Relaxed structures: CdCuSe2

Films of CdCuSe2 with (11-20) faces were cut to different thicknesses. Each has the bulk's composition, and bare surfaces. Indices refer to the conventional cell of the ordered crystal (R3m). The in-plane lattice was held at the bulk's, and all atoms relaxed.

The (11-20) surface of CdCuSe2 (R3m), 4.0 Å film, relaxed in PBEsol (Quantum ESPRESSO):
8
Lattice="7.1192 0.0031 0 -2.2613 6.5666 0 0 0 15.0094" pbc="T T F"
Se 3.848 2.501 6.03
Se -0.978 5.491 6.574
Cu 5.758 3.248 7.1
Cd 3.433 0.258 7.241
Cd 2.302 3.541 7.768
Cu 4.627 6.531 7.91
Se 0.153 2.208 8.435
Se 2.718 5.785 8.979

The (11-20) surface of CdCuSe2 (R3m), 6.0 Å film, relaxed in PBEsol (Quantum ESPRESSO):
12
Lattice="7.1192 0.0031 0 -2.2613 6.5666 0 0 0 17.0188" pbc="T T F"
Se 3.679 2.58 6.115
Se -1.141 5.548 6.606
Cd 3.394 0.145 6.8
Cu 5.644 3.289 7.075
Cu 0.251 0.025 8.509
Se 0.108 2.382 8.509
Cd 2.723 3.16 8.509
Se 2.83 5.801 8.509
Cu 5.644 3.289 9.943
Cd 3.394 0.145 10.219
Se -1.141 5.548 10.413
Se 3.679 2.58 10.904

The (11-20) surface of CdCuSe2 (R3m), 8.0 Å film, relaxed in PBEsol (Quantum ESPRESSO):
16
Lattice="7.1192 0.0031 0 -2.2613 6.5666 0 0 0 19.0282" pbc="T T F"
Se 3.756 2.485 5.961
Se -1.133 5.585 6.684
Cd 3.399 0.186 6.987
Cu 5.599 3.354 7.03
Cd 2.515 3.191 8.144
Cu 0.148 0.032 8.506
Se -0.021 2.414 8.545
Se 2.741 5.747 8.687
Se 3.872 2.464 10.341
Cu -0.983 3.315 10.523
Se -1.152 5.698 10.483
Cd 1.384 6.474 10.884
Cu 6.73 0.071 11.998
Cd 2.269 3.47 12.041
Se -0.003 2.301 12.344
Se 2.625 5.769 13.068
